Relaxed structures: Ge2Si5C5Sn2

In Ge2Si5C5Sn2, every Ge atom was replaced by Ti or Pb. Each began in the structure of Ge2Si5C5Sn2, and the atoms and the lattice relaxed within its symmetry.

Ge2Si5C5Sn2 (R3m), relaxed in PBEsol (VASP):
{"group": "R3m", "cell": {"a": 3.403, "c": 60.822}, "sites": [["C", "3a", 0, 0, 0.0038], ["C", "3a", 0, 0, 0.4268], ["C", "3a", 0, 0, 0.5734], ["C", "3a", 0, 0, 0.7105], ["C", "3a", 0, 0, 0.8569], ["Ge", "3a", 0, 0, 0.1428], ["Ge", "3a", 0, 0, 0.2894], ["Si", "3a", 0, 0, 0.0351], ["Si", "3a", 0, 0, 0.1818], ["Si", "3a", 0, 0, 0.3284], ["Si", "3a", 0, 0, 0.4572], ["Si", "3a", 0, 0, 0.6039], ["Sn", "3a", 0, 0, 0.7466], ["Sn", "3a", 0, 0, 0.8934]]}

Ti2Si5C5Sn2 (R3m), spin-polarized, unstable to distortion according to a learned potential, relaxed in PBEsol (VASP):
{"group": "R3m", "cell": {"a": 3.187, "c": 68.362}, "sites": [["C", "3a", 0, 0, 0.0086], ["C", "3a", 0, 0, 0.4239], ["C", "3a", 0, 0, 0.5725], ["C", "3a", 0, 0, 0.7115], ["C", "3a", 0, 0, 0.8596], ["Si", "3a", 0, 0, 0.036], ["Si", "3a", 0, 0, 0.1838], ["Si", "3a", 0, 0, 0.3324], ["Si", "3a", 0, 0, 0.4504], ["Si", "3a", 0, 0, 0.5988], ["Sn", "3a", 0, 0, 0.7433], ["Sn", "3a", 0, 0, 0.8916], ["Ti", "3a", 0, 0, 0.1445], ["Ti", "3a", 0, 0, 0.293]]}

Pb2Si5C5Sn2 (R3m), unstable to distortion according to a learned potential, relaxed in PBEsol (VASP):
{"group": "R3m", "cell": {"a": 3.236, "c": 77.072}, "sites": [["C", "3a", 0, 0, 0.0123], ["C", "3a", 0, 0, 0.4181], ["C", "3a", 0, 0, 0.569], ["C", "3a", 0, 0, 0.7109], ["C", "3a", 0, 0, 0.8615], ["Pb", "3a", 0, 0, 0.1509], ["Pb", "3a", 0, 0, 0.3014], ["Si", "3a", 0, 0, 0.0367], ["Si", "3a", 0, 0, 0.1874], ["Si", "3a", 0, 0, 0.3377], ["Si", "3a", 0, 0, 0.4418], ["Si", "3a", 0, 0, 0.5926], ["Sn", "3a", 0, 0, 0.7394], ["Sn", "3a", 0, 0, 0.8902]]}

Pb2Si5C5Sn2 (R3m), held on the lattice of Ge2Si5C5Sn2, relaxed in r2SCAN (VASP):
{"group": "R3m", "cell": {"a": 3.427, "c": 60.599}, "sites": [["C", "3a", 0, 0, 0.1429], ["C", "3a", 0, 0, 0.2903], ["C", "3a", 0, 0, 0.4287], ["C", "3a", 0, 0, 0.5767], ["C", "3a", 0, 0, 0.9945], ["Pb", "3a", 0, 0, 0.7077], ["Pb", "3a", 0, 0, 0.8557], ["Si", "3a", 0, 0, 0.3993], ["Si", "3a", 0, 0, 0.5473], ["Si", "3a", 0, 0, 0.6661], ["Si", "3a", 0, 0, 0.8142], ["Si", "3a", 0, 0, 0.9639], ["Sn", "3a", 0, 0, 0.1073], ["Sn", "3a", 0, 0, 0.2554]]}

Pb2Si5C5Sn2 (R3m), held on the lattice of Ge2Si5C5Sn2, relaxed in PBEsol (VASP):
{"group": "R3m", "cell": {"a": 3.403, "c": 60.822}, "sites": [["C", "3a", 0, 0, 0.0055], ["C", "3a", 0, 0, 0.4228], ["C", "3a", 0, 0, 0.5712], ["C", "3a", 0, 0, 0.7094], ["C", "3a", 0, 0, 0.857], ["Pb", "3a", 0, 0, 0.1446], ["Pb", "3a", 0, 0, 0.293], ["Si", "3a", 0, 0, 0.0361], ["Si", "3a", 0, 0, 0.1861], ["Si", "3a", 0, 0, 0.3348], ["Si", "3a", 0, 0, 0.4522], ["Si", "3a", 0, 0, 0.6006], ["Sn", "3a", 0, 0, 0.7441], ["Sn", "3a", 0, 0, 0.8926]]}
